Crystal record: Sn4Si7C (Pm)

The starting structure is that of Si (Fd-3m), with 1/12 of the Si replaced by C and 1/3 of the Si replaced by Sn in one ordered arrangement.

How was it computed?
Structure relaxed by r2SCAN in the program VASP. Relaxed separately: PBEsol (VASP) and the machine-learned potential PET-OMAD-S.

Computing times, on virtual CPUs of a shared Intel Xeon server
Method | k-points | One run
r2SCAN (VASP) | 5×8×3 | not given
r2SCAN (GPAW) | 5×8×3 | 3.7 min on 8 CPUs
PBEsol (VASP) | 5×8×3 | not given
SCAN (VASP) | 5×8×3 | not given
MS-B86bl (VASP) | 5×8×3 | not given
HSE06 (VASP) | 6×8×4 | not given
PET-OMAD-S | n/a | under 1 s on 1 CPU
One run is the wall time to compute the 12-atom cell from scratch, at fixed geometry with those k-points, plus any analysis of its bands, orbitals and charges, which differs between methods. HSE06 (VASP) takes its exact exchange from every second k-point along each axis.

A machine-learned potential finds that this structure, once disturbed, distorts and gains at least 17 meV per atom. The formation energy's elemental references include diamond-cubic C. The density of states is a broadened average over interpolated bands, and can be 20% or more from the value at the Fermi level itself.

Where are the atoms?
The crystal is monoclinic (Pm). Its primitive cell in extended XYZ format, in Å:
12
Lattice="-0.0736 6.9699 0 0 0 3.9759 9.7006 -0.003 0" pbc="T T T"
C 8.835 4.876 0
Si 2.509 6.676 0
Si 1.05 4.832 0
Si 4.894 6.702 0
Si 5.8 5.719 1.988
Si 4.704 3.667 1.988
Si 8.923 1.025 1.988
Si 8.192 5.658 1.988
Sn 5.471 2.286 0
Sn 8.247 2.592 0
Sn 2.155 3.711 1.988
Sn 1.761 1.025 1.988

What does the calculation predict?
Property | r2SCAN | PBEsol | PET-OMAD-S
Formation energy (eV/atom) | 0.341 | 0.314 | 0.296
Volume per atom (Å³) | 22.40 | 22.09 | 22.00
Bulk modulus (GPa) | n/a | n/a | 72
Density of states within 0.4 eV of E_F (states/eV per atom) | 0.12 | 0.16 | n/a

It has no band gap in r2SCAN, and the states at the Fermi level are mainly Sn p and Si p. It has none in HSE06 either. The tight-binding model GFN1-xTB has no result, as it relaxes the parent to another structure.

What is known of its stability?
At 0 K, PET-OMAD-S finds no imaginary vibration in a supercell of 48 atoms. In r2SCAN it is unstable against its elements.